Relaxed structures: AgInO2

A uniaxial stress strained AgInO2 along [11-20]. Positive strain is tensile. The atoms and the rest of the lattice relaxed, so that the only stress is the imposed one.

AgInO2 (R-3m), relaxed in SOGGA (VASP):
{"group": "R-3m", "cell": {"a": 3.276, "c": 18.79}, "sites": [["Ag", "3a", 0, 0, 0], ["In", "3b", 0, 0, 0.5], ["O", "6c", 0, 0, 0.1093]]}

AgInO2 (R-3m), -1% uniaxial strain along [11-20], relaxed in PBEsol (Quantum ESPRESSO):
{"group": "C2/m", "cell": {"a": 5.691, "b": 3.242, "c": 6.567, "beta": 106.73}, "sites": [["Ag", "2a", 0, 0, 0], ["In", "2d", 0, 0.5, 0.5], ["O", "4i", 0.1105, 0, 0.3286]]}

AgInO2 (R-3m), -1% uniaxial strain along [11-20], relaxed in SOGGA (VASP):
{"group": "C2/m", "cell": {"a": 5.691, "b": 3.243, "c": 6.555, "beta": 106.78}, "sites": [["Ag", "2a", 0, 0, 0], ["In", "2d", 0, 0.5, 0.5], ["O", "4i", 0.1102, 0, 0.3274]]}

AgInO2 (R-3m), -1% uniaxial strain along [11-20], relaxed in r2SCAN (VASP):
{"group": "C2/m", "cell": {"a": 5.718, "b": 3.257, "c": 6.61, "beta": 106.72}, "sites": [["Ag", "2a", 0, 0, 0], ["In", "2d", 0, 0.5, 0.5], ["O", "4i", 0.1106, 0, 0.3289]]}

AgInO2 (R-3m), -1% uniaxial strain along [11-20], relaxed in LDA (SIESTA):
{"group": "C2/m", "cell": {"a": 5.661, "b": 3.225, "c": 6.534, "beta": 106.68}, "sites": [["Ag", "2a", 0, 0, 0], ["In", "2d", 0, 0.5, 0.5], ["O", "4i", 0.1106, 0, 0.3274]]}

AgInO2 (R-3m), +1% uniaxial strain along [11-20], relaxed in PBEsol (Quantum ESPRESSO):
{"group": "C2/m", "cell": {"a": 5.654, "b": 3.308, "c": 6.545, "beta": 106.8}, "sites": [["Ag", "2a", 0, 0, 0], ["In", "2d", 0, 0.5, 0.5], ["O", "4i", 0.1089, 0, 0.3297]]}

AgInO2 (R-3m), +1% uniaxial strain along [11-20], relaxed in SOGGA (VASP):
{"group": "C2/m", "cell": {"a": 5.655, "b": 3.308, "c": 6.531, "beta": 106.83}, "sites": [["Ag", "2a", 0, 0, 0], ["In", "2d", 0, 0.5, 0.5], ["O", "4i", 0.1085, 0, 0.3286]]}

AgInO2 (R-3m), +1% uniaxial strain along [11-20], relaxed in r2SCAN (VASP):
{"group": "C2/m", "cell": {"a": 5.68, "b": 3.323, "c": 6.587, "beta": 106.73}, "sites": [["Ag", "2a", 0, 0, 0], ["In", "2d", 0, 0.5, 0.5], ["O", "4i", 0.1092, 0, 0.33]]}

AgInO2 (R-3m), +1% uniaxial strain along [11-20], relaxed in LDA (SIESTA):
{"group": "C2/m", "cell": {"a": 5.622, "b": 3.29, "c": 6.516, "beta": 106.86}, "sites": [["Ag", "2a", 0, 0, 0], ["In", "2d", 0, 0.5, 0.5], ["O", "4i", 0.108, 0, 0.3285]]}

AgInO2 (R-3m), +2% uniaxial strain along [11-20], relaxed in PBEsol (Quantum ESPRESSO):
{"group": "C2/m", "cell": {"a": 5.635, "b": 3.341, "c": 6.534, "beta": 106.84}, "sites": [["Ag", "2a", 0, 0, 0], ["In", "2d", 0, 0.5, 0.5], ["O", "4i", 0.1082, 0, 0.3302]]}

AgInO2 (R-3m), +2% uniaxial strain along [11-20], relaxed in SOGGA (VASP):
{"group": "C2/m", "cell": {"a": 5.636, "b": 3.341, "c": 6.521, "beta": 106.89}, "sites": [["Ag", "2a", 0, 0, 0], ["In", "2d", 0, 0.5, 0.5], ["O", "4i", 0.1076, 0, 0.3291]]}

AgInO2 (R-3m), +2% uniaxial strain along [11-20], relaxed in r2SCAN (VASP):
{"group": "C2/m", "cell": {"a": 5.661, "b": 3.356, "c": 6.575, "beta": 106.73}, "sites": [["Ag", "2a", 0, 0, 0], ["In", "2d", 0, 0.5, 0.5], ["O", "4i", 0.1086, 0, 0.3305]]}

AgInO2 (R-3m), +2% uniaxial strain along [11-20], relaxed in LDA (SIESTA):
{"group": "C2/m", "cell": {"a": 5.603, "b": 3.322, "c": 6.508, "beta": 106.99}, "sites": [["Ag", "2a", 0, 0, 0], ["In", "2d", 0, 0.5, 0.5], ["O", "4i", 0.1067, 0, 0.329]]}

AgInO2 (R-3m), +2% uniaxial strain along [11-20], other dimensions held, relaxed in PBEsol (Quantum ESPRESSO):
{"group": "C2/m", "cell": {"a": 5.673, "b": 3.341, "c": 6.556, "beta": 106.76}, "sites": [["Ag", "2a", 0, 0, 0], ["In", "2d", 0, 0.5, 0.5], ["O", "4i", 0.1092, 0, 0.3304]]}

AgInO2 (R-3m), +2% uniaxial strain along [11-20], other dimensions held, relaxed in SOGGA (VASP):
{"group": "C2/m", "cell": {"a": 5.674, "b": 3.341, "c": 6.543, "beta": 106.8}, "sites": [["Ag", "2a", 0, 0, 0], ["In", "2d", 0, 0.5, 0.5], ["O", "4i", 0.1086, 0, 0.3293]]}

AgInO2 (R-3m), +2% uniaxial strain along [11-20], other dimensions held, relaxed in r2SCAN (VASP):
{"group": "C2/m", "cell": {"a": 5.699, "b": 3.356, "c": 6.599, "beta": 106.73}, "sites": [["Ag", "2a", 0, 0, 0], ["In", "2d", 0, 0.5, 0.5], ["O", "4i", 0.1094, 0, 0.3308]]}

AgInO2 (R-3m), +2% uniaxial strain along [11-20], other dimensions held, relaxed in LDA (SIESTA):
{"group": "C2/m", "cell": {"a": 5.641, "b": 3.322, "c": 6.524, "beta": 106.75}, "sites": [["Ag", "2a", 0, 0, 0], ["In", "2d", 0, 0.5, 0.5], ["O", "4i", 0.1084, 0, 0.3292]]}
